Relaxed structures: ZrTi2GeO8

One point defect at a time was put into ZrTi2GeO8: O vacancy (next to 2 Ti and 1 Zr); Ti-on-Zr antisite. The perfect cell has 72 atoms. Its lattice was held, and the atoms relaxed.

ZrTi2GeO8 (C222), relaxed in HSE06:
{"group": "C222", "cell": {"a": 5.35, "b": 9.857, "c": 5.365}, "sites": [["Ge", "2a", 0, 0, 0], ["O", "4g", 0, 0.2025, 0], ["O", "4h", 0, 0.2892, 0.5], ["O", "8l", 0.239, 0.0473, 0.2353], ["Ti", "4k", 0.25, 0.25, 0.2433], ["Zr", "2c", 0, 0.5, 0.5]]}

ZrTi2GeO8 (C222), relaxed in PBEsol:
{"group": "C222", "cell": {"a": 5.369, "b": 9.843, "c": 5.383}, "sites": [["Ge", "2a", 0, 0, 0], ["O", "4g", 0, 0.2025, 0], ["O", "4h", 0, 0.2884, 0.5], ["O", "8l", 0.24, 0.0467, 0.2361], ["Ti", "4k", 0.25, 0.25, 0.2443], ["Zr", "2c", 0, 0.5, 0.5]]}

ZrTi2GeO8 (C222), relaxed in r2SCAN:
{"group": "C222", "cell": {"a": 5.373, "b": 9.845, "c": 5.39}, "sites": [["Ge", "2a", 0, 0, 0], ["O", "4g", 0, 0.2026, 0], ["O", "4h", 0, 0.2882, 0.5], ["O", "8l", 0.2389, 0.046, 0.235], ["Ti", "4k", 0.25, 0.25, 0.2433], ["Zr", "2c", 0, 0.5, 0.5]]}

ZrTi2GeO8 (C222), relaxed in r2SCAN+D3(BJ):
{"group": "C222", "cell": {"a": 5.366, "b": 9.801, "c": 5.383}, "sites": [["Ge", "2a", 0, 0, 0], ["O", "4g", 0, 0.2029, 0], ["O", "4h", 0, 0.2876, 0.5], ["O", "8l", 0.2389, 0.0455, 0.235], ["Ti", "4k", 0.25, 0.25, 0.2434], ["Zr", "2c", 0, 0.5, 0.5]]}

A neutral O vacancy (next to 2 Ti and 1 Zr) in ZrTi2GeO8 (C222), 72-atom cell, relaxed in HSE06:
{"group": "C2", "cell": {"a": 19.306, "b": 9.857, "c": 10.731, "beta": 123.77}, "sites": [["Ge", "4c", 0.0006, 0.3338, 0.7506], ["Ge", "4c", 0.1668, 0.8327, 0.417], ["Ge", "4c", 0.1671, 0.8334, 0.9178], ["O", "2a", 0, 0.0446, 0], ["O", "2a", 0, 0.6226, 0], ["O", "2b", 0, 0.0433, 0.5], ["O", "4c", 0.0003, 0.1287, 0.2499], ["O", "4c", 0.0026, 0.5362, 0.7493], ["O", "4c", 0.0767, 0.3779, 0.4479], ["O", "4c", 0.0787, 0.3809, 0.9487], ["O", "4c", 0.0802, 0.2864, 0.2144], ["O", "4c", 0.0813, 0.2839, 0.7177], ["O", "4c", 0.0852, 0.7806, 0.4554], ["O", "4c", 0.0868, 0.8806, 0.2201], ["O", "4c", 0.0871, 0.8794, 0.7198], ["O", "4c", 0.0872, 0.7864, 0.9555], ["O", "4c", 0.1629, 0.5451, 0.6668], ["O", "4c", 0.1662, 0.1223, 0.6669], ["O", "4c", 0.1664, 0.0364, 0.4171], ["O", "4c", 0.1665, 0.0354, 0.9172], ["O", "4c", 0.167, 0.5445, 0.1674], ["O", "4c", 0.1678, 0.1226, 0.1688], ["O", "4c", 0.1679, 0.6316, 0.9198], ["O", "4c", 0.1682, 0.6361, 0.4165], ["O", "4c", 0.2454, 0.8814, 0.614], ["O", "4c", 0.2466, 0.8817, 0.1147], ["O", "4c", 0.2467, 0.7867, 0.8794], ["O", "4c", 0.248, 0.7884, 0.3791], ["Ti", "4c", 0.083, 0.082, 0.7133], ["Ti", "4c", 0.0836, 0.5837, 0.9554], ["Ti", "4c", 0.0836, 0.0832, 0.2125], ["Ti", "4c", 0.0864, 0.5814, 0.4533], ["Ti", "4c", 0.2482, 0.0849, 0.6223], ["Ti", "4c", 0.2495, 0.5839, 0.8779], ["Zr", "2a", 0, 0.834, 0], ["Zr", "2b", 0, 0.8345, 0.5], ["Zr", "4c", 0.1654, 0.3338, 0.6665], ["Zr", "4c", 0.1668, 0.3335, 0.1674]]}

A neutral O vacancy (next to 2 Ti and 1 Zr) in ZrTi2GeO8 (C222), 72-atom cell, relaxed in PBEsol:
{"group": "C2", "cell": {"a": 19.373, "b": 9.843, "c": 10.765, "beta": 123.76}, "sites": [["Ge", "4c", 0.0003, 0.3331, 0.7507], ["Ge", "4c", 0.1672, 0.8342, 0.4171], ["Ge", "4c", 0.1673, 0.8334, 0.9184], ["O", "2a", 0, 0.0466, 0], ["O", "2a", 0, 0.6225, 0], ["O", "2b", 0, 0.0433, 0.5], ["O", "4c", 0.0004, 0.1289, 0.2497], ["O", "4c", 0.0023, 0.5367, 0.7481], ["O", "4c", 0.0776, 0.3759, 0.4481], ["O", "4c", 0.0786, 0.3808, 0.9488], ["O", "4c", 0.0807, 0.2874, 0.2138], ["O", "4c", 0.0815, 0.2847, 0.7178], ["O", "4c", 0.0839, 0.7771, 0.4555], ["O", "4c", 0.0862, 0.881, 0.2192], ["O", "4c", 0.0869, 0.8784, 0.7196], ["O", "4c", 0.0871, 0.7876, 0.9562], ["O", "4c", 0.1619, 0.5458, 0.6654], ["O", "4c", 0.1659, 0.1212, 0.6676], ["O", "4c", 0.1665, 0.0369, 0.4179], ["O", "4c", 0.1666, 0.0355, 0.9178], ["O", "4c", 0.1667, 0.5457, 0.1662], ["O", "4c", 0.1675, 0.6318, 0.919], ["O", "4c", 0.1684, 0.1218, 0.1697], ["O", "4c", 0.1684, 0.6353, 0.4158], ["O", "4c", 0.2454, 0.8812, 0.616], ["O", "4c", 0.2472, 0.8813, 0.116], ["O", "4c", 0.2473, 0.7874, 0.8801], ["O", "4c", 0.2484, 0.7884, 0.3787], ["Ti", "4c", 0.0831, 0.0821, 0.715], ["Ti", "4c", 0.0836, 0.5842, 0.9561], ["Ti", "4c", 0.0839, 0.0831, 0.2114], ["Ti", "4c", 0.0892, 0.5796, 0.4511], ["Ti", "4c", 0.2469, 0.0843, 0.6237], ["Ti", "4c", 0.249, 0.5841, 0.8764], ["Zr", "2a", 0, 0.8347, 0], ["Zr", "2b", 0, 0.838, 0.5], ["Zr", "4c", 0.1651, 0.3338, 0.6664], ["Zr", "4c", 0.1665, 0.3338, 0.1665]]}

A neutral O vacancy (next to 2 Ti and 1 Zr) in ZrTi2GeO8 (C222), 72-atom cell, relaxed in r2SCAN:
{"group": "C2", "cell": {"a": 19.392, "b": 9.845, "c": 10.78, "beta": 123.77}, "sites": [["Ge", "4c", 0.0005, 0.3333, 0.7505], ["Ge", "4c", 0.167, 0.8334, 0.417], ["Ge", "4c", 0.1672, 0.8335, 0.9181], ["O", "2a", 0, 0.0459, 0], ["O", "2a", 0, 0.6219, 0], ["O", "2b", 0, 0.0434, 0.5], ["O", "4c", 0.0003, 0.1286, 0.25], ["O", "4c", 0.0026, 0.5367, 0.7488], ["O", "4c", 0.0768, 0.3763, 0.4475], ["O", "4c", 0.0784, 0.3797, 0.9482], ["O", "4c", 0.0802, 0.2877, 0.2145], ["O", "4c", 0.0814, 0.2851, 0.718], ["O", "4c", 0.0853, 0.7814, 0.4552], ["O", "4c", 0.0869, 0.8797, 0.2201], ["O", "4c", 0.0872, 0.7878, 0.9554], ["O", "4c", 0.0873, 0.8778, 0.7201], ["O", "4c", 0.1624, 0.5461, 0.6664], ["O", "4c", 0.1661, 0.1213, 0.667], ["O", "4c", 0.1665, 0.0364, 0.4174], ["O", "4c", 0.1665, 0.0353, 0.9174], ["O", "4c", 0.1669, 0.5455, 0.1669], ["O", "4c", 0.1679, 0.6316, 0.9198], ["O", "4c", 0.168, 0.1216, 0.1692], ["O", "4c", 0.1683, 0.6358, 0.4161], ["O", "4c", 0.2455, 0.8804, 0.6143], ["O", "4c", 0.2467, 0.8805, 0.1149], ["O", "4c", 0.2468, 0.788, 0.8799], ["O", "4c", 0.248, 0.7898, 0.3793], ["Ti", "4c", 0.083, 0.0817, 0.7136], ["Ti", "4c", 0.0834, 0.5839, 0.9552], ["Ti", "4c", 0.0838, 0.0831, 0.2123], ["Ti", "4c", 0.0873, 0.5812, 0.4525], ["Ti", "4c", 0.248, 0.0846, 0.6228], ["Ti", "4c", 0.2493, 0.5839, 0.8776], ["Zr", "2a", 0, 0.8342, 0], ["Zr", "2b", 0, 0.8348, 0.5], ["Zr", "4c", 0.1652, 0.3338, 0.6663], ["Zr", "4c", 0.1666, 0.3336, 0.167]]}

A neutral O vacancy (next to 2 Ti and 1 Zr) in ZrTi2GeO8 (C222), 72-atom cell, relaxed in r2SCAN+D3(BJ):
{"group": "C2", "cell": {"a": 19.365, "b": 9.801, "c": 10.765, "beta": 123.77}, "sites": [["Ge", "4c", 0.0006, 0.6669, 0.2507], ["Ge", "4c", 0.1669, 0.1667, 0.9168], ["Ge", "4c", 0.1672, 0.1665, 0.4163], ["O", "2a", 0, 0.3787, 0], ["O", "2a", 0, 0.9533, 0], ["O", "2b", 0, 0.9558, 0.5], ["O", "4c", 0.0003, 0.8716, 0.7506], ["O", "4c", 0.0029, 0.463, 0.2571], ["O", "4c", 0.0763, 0.6241, 0.7048], ["O", "4c", 0.0781, 0.6208, 0.2078], ["O", "4c", 0.0806, 0.7118, 0.9458], ["O", "4c", 0.0818, 0.7146, 0.4448], ["O", "4c", 0.0852, 0.2179, 0.7155], ["O", "4c", 0.0869, 0.1208, 0.9537], ["O", "4c", 0.0871, 0.2117, 0.2191], ["O", "4c", 0.0873, 0.1228, 0.4546], ["O", "4c", 0.1622, 0.4532, 0.658], ["O", "4c", 0.1662, 0.8793, 0.6654], ["O", "4c", 0.1665, 0.9634, 0.9157], ["O", "4c", 0.1665, 0.9645, 0.4157], ["O", "4c", 0.1669, 0.4538, 0.1668], ["O", "4c", 0.168, 0.3687, 0.4159], ["O", "4c", 0.168, 0.879, 0.1668], ["O", "4c", 0.1681, 0.3647, 0.9202], ["O", "4c", 0.2453, 0.1202, 0.8763], ["O", "4c", 0.2465, 0.12, 0.378], ["O", "4c", 0.247, 0.2115, 0.6137], ["O", "4c", 0.2481, 0.2098, 0.1165], ["Ti", "4c", 0.0831, 0.9183, 0.4527], ["Ti", "4c", 0.0834, 0.4161, 0.2116], ["Ti", "4c", 0.0838, 0.9169, 0.9551], ["Ti", "4c", 0.0868, 0.4187, 0.721], ["Ti", "4c", 0.2481, 0.9154, 0.8735], ["Ti", "4c", 0.2493, 0.4161, 0.6211], ["Zr", "2a", 0, 0.1657, 0], ["Zr", "2b", 0, 0.1652, 0.5], ["Zr", "4c", 0.1653, 0.6662, 0.6643], ["Zr", "4c", 0.1666, 0.6664, 0.1662]]}

A neutral Ti-on-Zr antisite in ZrTi2GeO8 (C222), 72-atom cell, relaxed in HSE06:
{"group": "I222", "cell": {"a": 9.857, "b": 10.731, "c": 16.049}, "sites": [["Ge", "4g", 0, 0.248, 0], ["Ge", "8k", 0.0016, 0.2528, 0.6655], ["O", "4e", 0.1978, 0.5, 0.5], ["O", "4f", 0.2107, 0, 0.5], ["O", "8k", 0.0411, 0.3738, 0.4164], ["O", "8k", 0.0469, 0.1326, 0.2536], ["O", "8k", 0.0476, 0.3665, 0.0795], ["O", "8k", 0.0477, 0.1337, 0.5865], ["O", "8k", 0.0483, 0.3683, 0.7462], ["O", "8k", 0.0507, 0.131, 0.9211], ["O", "8k", 0.1954, 0.2532, 0.3353], ["O", "8k", 0.2037, 0.2485, 0.6683], ["O", "8k", 0.2051, 0.2479, 0.0009], ["O", "8k", 0.2111, 0.4983, 0.834], ["O", "8k", 0.2117, 0.0021, 0.1662], ["Ti", "2b", 0, 0.5, 0.5], ["Ti", "8k", 0.2438, 0.3735, 0.4181], ["Ti", "8k", 0.2475, 0.1278, 0.2501], ["Ti", "8k", 0.2498, 0.129, 0.5831], ["Zr", "2c", 0, 0, 0.5], ["Zr", "4i", 0, 0, 0.1662], ["Zr", "4j", 0, 0.5, 0.1667]]}

A neutral Ti-on-Zr antisite in ZrTi2GeO8 (C222), 72-atom cell, relaxed in PBEsol:
{"group": "I222", "cell": {"a": 9.843, "b": 10.765, "c": 16.106}, "sites": [["Ge", "4g", 0, 0.2478, 0], ["Ge", "8k", 0.002, 0.2529, 0.6654], ["O", "4e", 0.1988, 0.5, 0.5], ["O", "4f", 0.2116, 0, 0.5], ["O", "8k", 0.0408, 0.3741, 0.4166], ["O", "8k", 0.0462, 0.1324, 0.2536], ["O", "8k", 0.0468, 0.3669, 0.0799], ["O", "8k", 0.0473, 0.1334, 0.5859], ["O", "8k", 0.0478, 0.3688, 0.7465], ["O", "8k", 0.05, 0.1303, 0.9206], ["O", "8k", 0.1961, 0.2531, 0.3353], ["O", "8k", 0.2038, 0.2484, 0.6682], ["O", "8k", 0.2044, 0.2477, 0.0009], ["O", "8k", 0.2119, 0.4983, 0.8341], ["O", "8k", 0.2124, 0.0021, 0.1663], ["Ti", "2b", 0, 0.5, 0.5], ["Ti", "8k", 0.2444, 0.3742, 0.4179], ["Ti", "8k", 0.2476, 0.1277, 0.2503], ["Ti", "8k", 0.2499, 0.3716, 0.083], ["Zr", "2c", 0, 0, 0.5], ["Zr", "4i", 0, 0, 0.1666], ["Zr", "4j", 0, 0.5, 0.1666]]}

A neutral Ti-on-Zr antisite in ZrTi2GeO8 (C222), 72-atom cell, relaxed in r2SCAN:
{"group": "I222", "cell": {"a": 9.845, "b": 10.78, "c": 16.12}, "sites": [["Ge", "4h", 0, 0.248, 0.5], ["Ge", "8k", 0.0019, 0.2527, 0.1655], ["O", "4e", 0.2118, 0, 0], ["O", "4f", 0.1988, 0.5, 0], ["O", "8k", 0.0399, 0.3736, 0.9162], ["O", "8k", 0.0455, 0.1328, 0.7538], ["O", "8k", 0.0462, 0.3664, 0.5795], ["O", "8k", 0.0464, 0.1339, 0.0864], ["O", "8k", 0.047, 0.3682, 0.2462], ["O", "8k", 0.0493, 0.131, 0.421], ["O", "8k", 0.1958, 0.2531, 0.8353], ["O", "8k", 0.2038, 0.2483, 0.1683], ["O", "8k", 0.2049, 0.2477, 0.501], ["O", "8k", 0.2121, 0.4982, 0.3341], ["O", "8k", 0.2127, 0.0021, 0.6662], ["Ti", "2d", 0, 0.5, 0], ["Ti", "8k", 0.2439, 0.3737, 0.918], ["Ti", "8k", 0.2475, 0.128, 0.7503], ["Ti", "8k", 0.25, 0.1289, 0.083], ["Zr", "2a", 0, 0, 0], ["Zr", "4i", 0, 0, 0.3337], ["Zr", "4j", 0, 0.5, 0.3333]]}

A neutral Ti-on-Zr antisite in ZrTi2GeO8 (C222), 72-atom cell, relaxed in r2SCAN+D3(BJ):
{"group": "I222", "cell": {"a": 9.801, "b": 10.765, "c": 16.097}, "sites": [["Ge", "4h", 0, 0.2479, 0.5], ["Ge", "8k", 0.002, 0.2528, 0.1655], ["O", "4e", 0.2124, 0, 0], ["O", "4f", 0.1993, 0.5, 0], ["O", "8k", 0.0394, 0.3736, 0.9162], ["O", "8k", 0.0449, 0.1328, 0.7539], ["O", "8k", 0.0457, 0.3664, 0.5795], ["O", "8k", 0.046, 0.134, 0.0863], ["O", "8k", 0.0466, 0.3682, 0.2462], ["O", "8k", 0.0489, 0.1309, 0.421], ["O", "8k", 0.1962, 0.2531, 0.8353], ["O", "8k", 0.2041, 0.2483, 0.1683], ["O", "8k", 0.205, 0.2477, 0.501], ["O", "8k", 0.2127, 0.4982, 0.3341], ["O", "8k", 0.2133, 0.0022, 0.6662], ["Ti", "2d", 0, 0.5, 0], ["Ti", "8k", 0.244, 0.3739, 0.9179], ["Ti", "8k", 0.2475, 0.1282, 0.7504], ["Ti", "8k", 0.2499, 0.3711, 0.583], ["Zr", "2a", 0, 0, 0], ["Zr", "4i", 0, 0, 0.3336], ["Zr", "4j", 0, 0.5, 0.3334]]}
